Monoclinic HfZrSiGeO8 from first principles

This crystal was built from HfTiGe2O8 (Cm; itself made from TiO2 by substitution) by replacing Ti by Sn, then replacing 50% of the Ge by Si in an ordered pattern, then replacing Sn by Zr.

Method
PBE: plane-wave DFT, gave the structure
HSE06+D3(BJ): hybrid DFT, at the PBE geometry
MACE-MPA-0: machine-learned potential, relaxed for itself

Computing times, on virtual CPUs of a shared Intel Xeon (Granite Rapids) server
Method | k-points | One run
PBE | 8×8×4 | 3.5 min on 1 CPU
r2SCAN | 8×8×4 | 4 min on 1 CPU
HSE06+D3(BJ) | 5×5×3 | 4.4 min on 2 CPUs
MACE-MPA-0 | n/a | under 1 s on 1 CPU
One run is the wall time to compute the 12-atom cell from scratch, at fixed geometry with those k-points, plus any analysis of its bands, orbitals and charges, which differs between methods.

A machine-learned potential finds that this structure, once disturbed, distorts and gains at least 5 meV per atom. In PBE, the valence edge lies off the points of symmetry and was only roughly located, which at times puts the hole mass 10% or more off.

Structure
data_HfZrSiGeO8
_symmetry_space_group_name_H-M 'Cm'
_symmetry_Int_Tables_number 8
_cell_length_a 10.694
_cell_length_b 3.831
_cell_length_c 7.566
_cell_angle_alpha 90
_cell_angle_beta 110.8
_cell_angle_gamma 90
loop_
_atom_site_label
_atom_site_fract_x
_atom_site_fract_y
_atom_site_fract_z
O1 0.0511 0 0.7718
O2 0.7645 0 0.8857
O3 0.4088 0 0.9577
O4 0.2114 0 0.6213
O5 0.0508 0 0.279
O6 0.8317 0 0.4138
O7 0.4822 0 0.4877
O8 0.2028 0 0.0862
Zr1 0.2671 0 0.3762
Si1 0.2305 0 0.8694
Ge1 0.0221 0 0.5105
Hf1 0.977 0 0.9905

Properties
Band gap (eV): PBE gives 3.68, HSE06+D3(BJ) gives 5.39
Formation energy (eV/atom): PBE gives −2.681, MACE-MPA-0 gives −2.863
Volume per atom (Å³): PBE gives 12.07, MACE-MPA-0 gives 12.10
Harmonic-mean hole mass (m_e): PBE gives 4.60

In PBE the gap is indirect; the valence edge is mainly O p.

Stability
At 0 K, MACE-MPA-0 finds it unstable, with imaginary vibration at the zone centre (down to 186i cm⁻¹).